Relaxed structures: LiAlO2

Biaxial strain was applied to LiAlO2 in the (0001) plane. Positive strain is tensile. Indices refer to the conventional cell of the ordered crystal (R-3m). On the cubic axes of the simpler crystal in which Li and Al aren't told apart, (0001) is of the type {111}. The atoms and the rest of the lattice relaxed, so that the only stress is the imposed one.

LiAlO2 (R-3m), -0.75% biaxial strain in the (0001) plane, relaxed in PBEsol (VASP):
{"group": "R-3m", "cell": {"a": 2.782, "c": 14.214}, "sites": [["Al", "3b", 0, 0, 0.5], ["Li", "3a", 0, 0, 0], ["O", "6c", 0, 0, 0.239]]}

LiAlO2 (R-3m), +0.75% biaxial strain in the (0001) plane, relaxed in PBEsol (VASP):
{"group": "R-3m", "cell": {"a": 2.824, "c": 14.161}, "sites": [["Al", "3b", 0, 0, 0.5], ["Li", "3a", 0, 0, 0], ["O", "6c", 0, 0, 0.2386]]}

LiAlO2 (R-3m), +1.5% biaxial strain in the (0001) plane, relaxed in PBEsol (VASP):
{"group": "R-3m", "cell": {"a": 2.845, "c": 14.135}, "sites": [["Al", "3b", 0, 0, 0.5], ["Li", "3a", 0, 0, 0], ["O", "6c", 0, 0, 0.2384]]}

LiAlO2 (R-3m), +1.5% biaxial strain in the (0001) plane, other dimensions held, relaxed in PBEsol (VASP):
{"group": "R-3m", "cell": {"a": 2.845, "c": 14.188}, "sites": [["Al", "3b", 0, 0, 0.5], ["Li", "3a", 0, 0, 0], ["O", "6c", 0, 0, 0.2383]]}
